Relaxed structures: Ga4PAs2Sb

Films of Ga4PAs2Sb with (010) faces were cut to different thicknesses. Each has the bulk's composition, and bare surfaces. Indices refer to the conventional cell of the ordered crystal (Cm). The in-plane lattice was held at the bulk's, and all atoms relaxed.

Ga4PAs2Sb (Cm), relaxed in PBE:
{"group": "Cm", "cell": {"a": 13.608, "b": 4.106, "c": 7.114, "beta": 100.04}, "sites": [["As", "2a", 0.1886, 0.5, 0.5671], ["As", "2a", 0.439, 0.5, 0.3164], ["Ga", "2a", 0.001, 0.5, 0.5066], ["Ga", "2a", 0.254, 0.5, 0.2677], ["Ga", "2a", 0.2574, 0, 0.7387], ["Ga", "2a", 0.488, 0.5, 0.9876], ["P", "2a", 0.4358, 0, 0.8062], ["Sb", "2a", 0.1862, 0, 0.0595]]}

The (010) surface of Ga4PAs2Sb (Cm), 4.1 Å film, relaxed in PBE:
16
Lattice="7.1138 0 0 -2.373 13.3991 0 0 0 15.0531" pbc="T T F"
Sb 6.115 4.273 5.953
As 3.714 7.729 6.244
As 1.349 11.039 6.331
P 1.394 0.914 6.52
Ga 5.762 6.655 7.112
Ga 1.074 3.145 7.2
Ga 3.322 9.924 7.305
Ga 0.977 13.267 7.346
Ga 4.508 3.225 7.748
Ga 2.163 6.567 7.707
Ga -0.113 9.844 7.853
Ga 4.575 13.354 7.941
P 0.207 7.613 8.533
As 2.535 4.34 8.722
As 4.9 1.03 8.809
Sb 4.928 10.972 9.1

The (010) surface of Ga4PAs2Sb (Cm), 10.3 Å film, relaxed in PBE:
40
Lattice="7.1138 0 0 -2.373 13.3991 0 0 0 21.2122" pbc="T T F"
Sb 5.919 4.184 6.023
As 3.475 7.454 6.347
As 1.023 10.836 6.26
P 1.229 0.817 6.491
Ga 3.171 9.84 6.84
Ga 1.043 3.108 6.957
Ga 5.711 6.642 7.048
Ga 0.918 13.182 7.039
Ga 4.801 3.408 8.364
Ga 2.408 6.774 8.517
Ga 0.181 10.028 8.49
Sb 4.827 10.974 8.503
Ga 0.185 0.229 8.57
As 4.863 0.914 8.568
As 2.478 4.259 8.562
P 0.119 7.622 8.615
Ga 3.614 0.08 10.606
P 1.326 0.92 10.606
Ga 1.41 3.318 10.606
Sb 6.022 4.23 10.606
Ga -1.068 6.903 10.606
As 3.586 7.563 10.606
Ga 3.507 10.044 10.606
As 1.206 10.936 10.606
Ga 0.185 0.229 12.642
As 4.863 0.914 12.644
P 0.119 7.622 12.597
As 2.478 4.259 12.651
Ga 2.408 6.774 12.695
Ga 0.181 10.028 12.722
Sb 4.827 10.974 12.709
Ga 4.801 3.408 12.848
Ga 5.711 6.642 14.164
Ga 0.918 13.182 14.173
Ga 1.043 3.108 14.255
Ga 3.171 9.84 14.372
P 1.229 0.817 14.721
As 3.475 7.454 14.865
As 1.023 10.836 14.952
Sb 5.919 4.184 15.189
